Relaxed structures: VIrCuGa

Films of VIrCuGa with (110) faces were cut to different thicknesses. Each has the bulk's composition, and bare surfaces. The in-plane lattice was held at the bulk's, and all atoms relaxed.

VIrCuGa (F-43m), relaxed in r2SCAN:
{"group": "F-43m", "cell": {"a": 5.973}, "sites": [["Cu", "4d", 0.25, 0.25, 0.75], ["Ga", "4b", 0, 0, 0.5], ["Ir", "4c", 0.25, 0.25, 0.25], ["V", "4a", 0, 0, 0]]}

The (110) surface of VIrCuGa (F-43m), 6.3 Å film, relaxed in PBEsol:
12
Lattice="5.9501 0 0 0 4.2073 0 0 0 17.2074" pbc="T T F"
Ga 5.918 2.104 6.288
Cu 1.404 0 6.364
Ir 4.463 0 6.693
V 2.995 2.104 6.688
V 0.042 0 8.604
Ga 2.896 0 8.604
Ir 1.486 2.104 8.604
Cu 4.692 2.104 8.604
Ir 4.463 0 10.515
V 2.995 2.104 10.52
Cu 1.404 0 10.843
Ga 5.918 2.104 10.919

The (110) surface of VIrCuGa (F-43m), 6.3 Å film, relaxed in r2SCAN:
12
Lattice="5.9734 0 0 0 4.2238 0 0 0 17.2074" pbc="T T F"
Cu 1.407 0 6.342
Ga 5.936 2.112 6.287
Ir 4.484 0 6.688
V 3.005 2.112 6.673
V 0.044 0 8.604
Ga 2.916 0 8.604
Ir 1.5 2.112 8.604
Cu 4.703 2.112 8.604
Ir 4.484 0 10.519
V 3.005 2.112 10.534
Cu 1.407 0 10.866
Ga 5.936 2.112 10.92

The (110) surface of VIrCuGa (F-43m), 10.5 Å film, spin-polarized, relaxed in PBEsol:
20
Lattice="5.9501 0 0 0 4.2073 0 0 0 21.4147" pbc="T T F"
Ga 5.907 2.104 6.363
Cu 1.458 0 6.477
V 3.053 2.104 6.581
Ir 4.455 0 6.663
V 0.008 0 8.538
Ga 2.945 0 8.643
Ir 1.497 2.104 8.555
Cu 4.526 2.104 8.712
Cu 1.407 0 10.707
Ir 4.456 0 10.707
Ga 0.041 2.104 10.707
V 2.924 2.104 10.707
Cu 4.526 2.104 12.703
Ga 2.945 0 12.771
V 0.008 0 12.877
Ir 1.497 2.104 12.86
Ir 4.455 0 14.752
V 3.053 2.104 14.834
Cu 1.458 0 14.938
Ga 5.907 2.104 15.052

The (110) surface of VIrCuGa (F-43m), 10.5 Å film, spin-polarized, relaxed in r2SCAN (doubtful):
20
Lattice="5.9734 0 0 0 4.2238 0 0 0 21.4147" pbc="T T F"
Ga 5.949 2.112 6.348
Cu 1.431 0 6.474
V 3.082 2.112 6.538
Ir 4.519 0 6.642
V 5.97 0 8.546
Ga 2.957 0 8.601
Ir 1.487 2.112 8.563
Cu 4.526 2.112 8.712
Cu 1.441 0 10.707
Ir 4.457 0 10.707
Ga 0.028 2.112 10.707
V 2.926 2.112 10.707
Cu 4.526 2.112 12.703
Ga 2.957 0 12.813
V 5.97 0 12.869
Ir 1.487 2.112 12.851
Ir 4.519 0 14.773
Cu 1.431 0 14.941
V 3.082 2.112 14.877
Ga 5.949 2.112 15.066

The (110) surface of VIrCuGa (F-43m), 14.7 Å film, spin-polarized, relaxed in PBEsol:
28
Lattice="5.9501 0 0 0 4.2073 0 0 0 25.6221" pbc="T T F"
Ga 5.912 2.104 6.352
Cu 1.458 0 6.473
V 3.052 2.104 6.591
Ir 4.456 0 6.667
V 0.018 0 8.545
Ga 2.946 0 8.642
Ir 1.487 2.104 8.566
Cu 4.564 2.104 8.692
Cu 1.444 0 10.73
Ir 4.458 0 10.714
Ga 0.013 2.104 10.739
V 2.949 2.104 10.675
Ga 2.969 0 12.811
V 5.932 0 12.811
Ir 1.503 2.104 12.811
Cu 4.406 2.104 12.811
Cu 1.444 0 14.892
Ir 4.458 0 14.908
Ga 0.013 2.104 14.883
V 2.949 2.104 14.947
Cu 4.564 2.104 16.93
Ga 2.946 0 16.98
V 0.018 0 17.077
Ir 1.487 2.104 17.056
Ir 4.456 0 18.955
V 3.052 2.104 19.031
Cu 1.458 0 19.15
Ga 5.912 2.104 19.27

The (110) surface of VIrCuGa (F-43m), 18.9 Å film, relaxed in PBEsol:
36
Lattice="5.9501 0 0 0 4.2073 0 0 0 29.8295" pbc="T T F"
Ga 5.878 2.104 6.367
Cu 1.515 0 6.512
V 3.055 2.104 6.575
Ir 4.428 0 6.69
Ir 1.494 2.104 8.523
V 0.029 0 8.573
Cu 4.563 2.104 8.63
Ga 2.944 0 8.682
Ir 4.462 0 10.729
Ga 0.023 2.104 10.698
V 2.951 2.104 10.654
Cu 1.45 0 10.793
Ga 2.97 0 12.82
V 5.929 0 12.835
Ir 1.485 2.104 12.813
Cu 4.433 2.104 12.752
Cu 1.491 0 14.915
Ir 4.458 0 14.915
V 2.975 2.104 14.915
Ga 5.938 2.104 14.915
Ga 2.97 0 17.009
V 5.929 0 16.995
Ir 1.485 2.104 17.016
Cu 4.433 2.104 17.078
Cu 1.45 0 19.037
Ir 4.462 0 19.101
Ga 0.023 2.104 19.132
V 2.951 2.104 19.175
Ga 2.944 0 21.147
Cu 4.563 2.104 21.199
V 0.029 0 21.257
Ir 1.494 2.104 21.306
Ir 4.428 0 23.139
Cu 1.515 0 23.318
V 3.055 2.104 23.254
Ga 5.878 2.104 23.462

The (110) surface of VIrCuGa (F-43m), 18.9 Å film, relaxed in r2SCAN:
36
Lattice="5.9734 0 0 0 4.2238 0 0 0 29.8295" pbc="T T F"
Ga 5.894 2.112 6.353
Cu 1.531 0 6.469
V 3.07 2.112 6.532
Ir 4.445 0 6.661
V 0.033 0 8.542
Ir 1.503 2.112 8.507
Ga 2.96 0 8.649
Cu 4.575 2.112 8.614
Ir 4.474 0 10.715
Ga 0.017 2.112 10.686
V 2.967 2.112 10.65
Cu 1.457 0 10.754
Ga 2.977 0 12.811
V 5.956 0 12.817
Ir 1.49 2.112 12.804
Cu 4.454 2.112 12.762
Cu 1.488 0 14.915
Ir 4.473 0 14.915
V 2.982 2.112 14.915
Ga 5.961 2.112 14.915
Ga 2.977 0 17.019
V 5.956 0 17.012
Ir 1.49 2.112 17.025
Cu 4.454 2.112 17.067
Cu 1.457 0 19.076
Ir 4.474 0 19.114
Ga 0.017 2.112 19.143
V 2.967 2.112 19.179
Ga 2.96 0 21.181
Cu 4.575 2.112 21.215
V 0.033 0 21.288
Ir 1.503 2.112 21.322
Ir 4.445 0 23.169
V 3.07 2.112 23.297
Cu 1.531 0 23.361
Ga 5.894 2.112 23.477
